Relaxed structures: Ca3Mg4

Films of Ca3Mg4 with (101) faces were cut to different thicknesses. Each has the bulk's composition, and bare surfaces. The in-plane lattice was held at the bulk's, and all atoms relaxed.

Ca3Mg4 (I4/mmm), relaxed in PBEsol (VASP):
{"group": "I4/mmm", "cell": {"a": 3.741, "c": 29.437}, "sites": [["Ca", "2a", 0, 0, 0], ["Ca", "4e", 0, 0, 0.2989], ["Mg", "4e", 0, 0, 0.1275], ["Mg", "4e", 0, 0, 0.4264]]}

The (101) surface of Ca3Mg4 (I4/mmm), 3.7 Å film, relaxed in r2SCAN (VASP):
7
Lattice="3.7585 0 0 -1.8793 15.0958 0 0 0 16.1651" pbc="T T F"
Mg 1.879 9.449 6.848
Ca 1.879 5.944 6.891
Mg 1.879 2.517 8.034
Mg 0 11.619 8.131
Ca 1.879 14.616 8.083
Mg 0 4.687 9.317
Ca 0 8.192 9.274

The (101) surface of Ca3Mg4 (I4/mmm), 3.7 Å film, relaxed in PBEsol (VASP):
7
Lattice="3.7413 0 0 -1.8707 14.8358 0 0 0 16.1651" pbc="T T F"
Mg 1.871 9.286 6.836
Ca 1.871 5.836 6.913
Mg 1.871 2.467 7.998
Ca 1.871 14.364 8.083
Mg 0 11.425 8.167
Mg 0 4.607 9.329
Ca 0 8.056 9.253

The (101) surface of Ca3Mg4 (I4/mmm), 7.4 Å film, relaxed in r2SCAN (VASP):
14
Lattice="3.7585 0 0 -1.8793 15.0958 0 0 0 19.8764" pbc="T T F"
Mg 1.879 2.035 6.873
Ca 1.879 5.568 6.936
Ca 1.879 14.414 7.731
Mg 1.879 10.94 8.035
Mg 0 3.429 8.824
Ca 0 8.241 9.021
Mg 1.879 1.101 9.942
Mg 0 12.555 9.934
Ca 1.879 5.415 10.855
Mg 1.879 10.227 11.052
Mg 0 2.716 11.842
Ca 1.879 14.338 12.145
Ca 0 8.088 12.94
Mg 0 11.621 13.003

The (101) surface of Ca3Mg4 (I4/mmm), 7.4 Å film, relaxed in PBEsol (VASP):
14
Lattice="3.7413 0 0 -1.8707 14.8358 0 0 0 19.8764" pbc="T T F"
Mg 1.871 2.015 6.845
Ca 1.871 5.488 6.974
Ca 1.871 14.155 7.701
Mg 1.871 10.718 8.005
Mg 0 3.375 8.835
Ca 0 8.078 9.045
Mg 1.871 1.045 9.94
Mg 0 12.376 9.937
Ca 1.871 5.343 10.831
Mg 1.871 10.046 11.041
Mg 0 2.703 11.871
Ca 1.871 14.101 12.176
Ca 0 7.933 12.902
Mg 0 11.406 13.032

The (101) surface of Ca3Mg4 (I4/mmm), 11.1 Å film, relaxed in r2SCAN (VASP):
21
Lattice="3.7585 0 0 -1.8793 15.0958 0 0 0 23.5877" pbc="T T F"
Mg 1.879 2.065 6.684
Ca 1.879 5.687 6.983
Mg 1.879 10.866 7.617
Ca 1.879 14.495 7.888
Mg 0 3.348 8.664
Ca 0 8.46 9.162
Mg 0 12.162 9.673
Mg 1.879 1.375 10.068
Ca 1.879 5.29 10.692
Mg 1.879 10.417 11.404
Ca 1.879 14.136 11.794
Mg 0 2.759 12.184
Ca 0 7.887 12.896
Mg 0 11.801 13.52
Mg 1.879 1.015 13.915
Ca 1.879 4.716 14.425
Mg 1.879 9.829 14.924
Ca 1.879 13.777 15.699
Mg 0 2.31 15.971
Ca 0 7.489 16.605
Mg 0 11.111 16.903

The (101) surface of Ca3Mg4 (I4/mmm), 11.1 Å film, relaxed in PBEsol (VASP):
21
Lattice="3.7413 0 0 -1.8707 14.8358 0 0 0 23.5877" pbc="T T F"
Mg 1.871 2.069 6.69
Ca 1.871 5.697 7.031
Mg 1.871 10.615 7.574
Ca 1.871 14.233 7.864
Mg 0 3.36 8.669
Ca 0 8.327 9.224
Mg 0 11.963 9.655
Mg 1.871 1.318 10.027
Ca 1.871 5.235 10.694
Mg 1.871 10.236 11.444
Ca 1.871 13.893 11.794
Mg 0 2.713 12.144
Ca 0 7.714 12.894
Mg 0 11.632 13.561
Mg 1.871 0.987 13.933
Ca 1.871 4.622 14.364
Mg 1.871 9.589 14.918
Ca 1.871 13.553 15.724
Mg 0 2.335 16.014
Ca 0 7.252 16.556
Mg 0 10.88 16.898
